Relaxed structures: AuFeOTe

Biaxial strain was applied to AuFeOTe in the (001) plane. Positive strain is tensile. Indices refer to the conventional cell of the ordered crystal (Cmme). On the tetragonal axes of the simpler crystal in which O and Te aren't told apart, (001) is of the type {001}. The atoms and the rest of the lattice relaxed, so that the only stress is the imposed one.

AuFeOTe (Cmme), -0.75% biaxial strain in the (001) plane, spin-polarized, relaxed in PBE:
{"group": "Cmme", "cell": {"a": 5.54, "b": 5.627, "c": 9.81}, "sites": [["Au", "4b", 0.25, 0, 0.5], ["Fe", "4a", 0.25, 0, 0], ["O", "4g", 0, 0.25, 0.0401], ["Te", "4g", 0, 0.25, 0.7144]]}

AuFeOTe (Cmme), -1.5% biaxial strain in the (001) plane, spin-polarized, relaxed in PBE:
{"group": "Cmme", "cell": {"a": 5.498, "b": 5.584, "c": 9.851}, "sites": [["Au", "4b", 0.25, 0, 0.5], ["Fe", "4a", 0.25, 0, 0], ["O", "4g", 0, 0.25, 0.0421], ["Te", "4g", 0, 0.25, 0.7157]]}

AuFeOTe (Cmme), -2.25% biaxial strain in the (001) plane, spin-polarized, relaxed in PBE:
{"group": "Cmme", "cell": {"a": 5.456, "b": 5.542, "c": 9.903}, "sites": [["Au", "4b", 0.25, 0, 0.5], ["Fe", "4a", 0.25, 0, 0], ["O", "4g", 0, 0.25, 0.0442], ["Te", "4g", 0, 0.25, 0.7168]]}

AuFeOTe (Cmme), -2.25% biaxial strain in the (001) plane, other dimensions held, spin-polarized, relaxed in PBE:
{"group": "Cmme", "cell": {"a": 5.456, "b": 5.542, "c": 9.781}, "sites": [["Au", "4b", 0.25, 0, 0.5], ["Fe", "4a", 0.25, 0, 0], ["O", "4g", 0, 0.25, 0.0455], ["Te", "4g", 0, 0.25, 0.7192]]}
